Relaxed structures: La3GaBr3

In La3GaBr3, every La atom was replaced by In, Ce or Bi. Each began in the structure of La3GaBr3, and the atoms and the lattice relaxed within its symmetry.

La3GaBr3 (Pm-3m), relaxed in PBE (VASP):
{"group": "Pm-3m", "cell": {"a": 6.145}, "sites": [["Br", "3d", 0, 0, 0.5], ["Ga", "1b", 0.5, 0.5, 0.5], ["La", "3c", 0, 0.5, 0.5]]}

Ce3GaBr3 (Pm-3m), spin-polarized, relaxed in PBE (VASP):
{"group": "Pm-3m", "cell": {"a": 6.026}, "sites": [["Br", "3d", 0, 0, 0.5], ["Ce", "3c", 0, 0.5, 0.5], ["Ga", "1b", 0.5, 0.5, 0.5]]}
